Relaxed structures: Co2AgCu2

Films of Co2AgCu2 with (001) faces were cut to different thicknesses. Each has the bulk's composition, and bare surfaces. Indices refer to the conventional cell of the ordered crystal (C2/m). On the tetragonal axes of the simpler crystal in which Co and Cu aren't told apart, (001) is of the type {110}. The in-plane lattice was held at the bulk's, and all atoms relaxed.

The (001) surface of Co2AgCu2 (C2/m), 4.3 Å film, spin-polarized, relaxed in PBEsol (GPAW):
5
Lattice="3.5346 0 0 -1.7673 4.0151 0 0 0 16.6309" pbc="T T F"
Co 0 3.138 6.742
Cu 1.767 1.629 7.369
Ag 0 0.048 8.315
Cu 0 2.483 9.262
Co 1.767 0.974 9.889
